Computed properties of Ga3Al4As7 (I-4m2)

The starting structure is that of AlAs (F-43m), with 3/7 of the Al replaced by Ga in one ordered arrangement.

Our DFT code relaxed the cell in r2SCAN, with our DFT code's soft PAW datasets, plane waves to 500 eV, Gaussian smearing of 0.02 eV. A copy was also relaxed with the hybrid HSE06 (our DFT code).

Computing times, on virtual CPUs of a shared AMD EPYC server
Method | k-points | One run
r2SCAN (our DFT code) | 7×7×7 | 2.1 min on 2 CPUs
TPSS (VASP) | 7×7×7 | not given
mTASK (VASP) | 7×7×7 | not given
HSE06 (our DFT code) | 4×4×4 | 1.9 min on 4 CPUs
LC-ωPBE (our DFT code) | 4×4×4 | 3.1 min on 4 CPUs
One run is the wall time to compute the 14-atom cell from scratch, at fixed geometry with those k-points, plus any analysis of its bands, orbitals and charges, which differs between methods. Semilocal runs correct the energies, forces and stresses of HSE06 (our DFT code) and LC-ωPBE (our DFT code) for a coarse k-mesh, and a single run's time leaves them out.

For the thermal conductivity, force constants were fitted to randomly displaced supercells, with k-meshes of their own, for the phonons' Boltzmann equation with three-phonon, four-phonon and isotope scattering. The crystal is perfect, ordered and at its 0 K volume, and conduction and scattering by electrons are left out. With r2SCAN or PBEsol, half of about 90 measured crystals came within a fifth and nine in ten within a factor of 2, not counting the softest and most anharmonic, for which no value is given. A random alloy can conduct several times less than an ordered one, and tens of times less if its masses differ widely. A learned potential lacks long-range dipole forces, and is typically 10 to 25% from DFT. The HSE06 k-mesh is coarse, which can put its gap about 0.05 eV off.

data_Ga3Al4As7
_symmetry_space_group_name_H-M 'I-4m2'
_symmetry_Int_Tables_number 119
_cell_length_a 4.014
_cell_length_b 4.014
_cell_length_c 39.676
_cell_angle_alpha 90
_cell_angle_beta 90
_cell_angle_gamma 90
loop_
_atom_site_label
_atom_site_fract_x
_atom_site_fract_y
_atom_site_fract_z
Al1 0 0 0.143
Al2 0 0 0.4286
Ga1 0 0 0.2856
Ga2 0 0 0
As1 0 0.5 0.1786
As2 0.5 0 0.25
As3 0.5 0 0.1072
As4 0 0.5 0.0358

Band gap (eV): r2SCAN gives 1.68, HSE06 gives 2.01
Formation energy (eV/atom): r2SCAN gives −0.556, HSE06 gives −0.557
Volume per atom (Å³): r2SCAN gives 22.83, HSE06 gives 22.94
Mean lattice thermal conductivity at 300 K (W/(m K)): r2SCAN gives 35.2

In r2SCAN the gap is direct; the valence edge is mainly As p; the conduction edge is mainly Ga s and As s. LC-ωPBE typically makes a semiconductor's gap 4.5 eV too wide. The hybrid LC-ωPBE in our DFT code disagrees on the band gap, giving 6.11 eV. LDA in the program VASP disagrees on the band gap, giving 1.04 eV.

At 0 K, r2SCAN finds no imaginary vibration at the zone centre.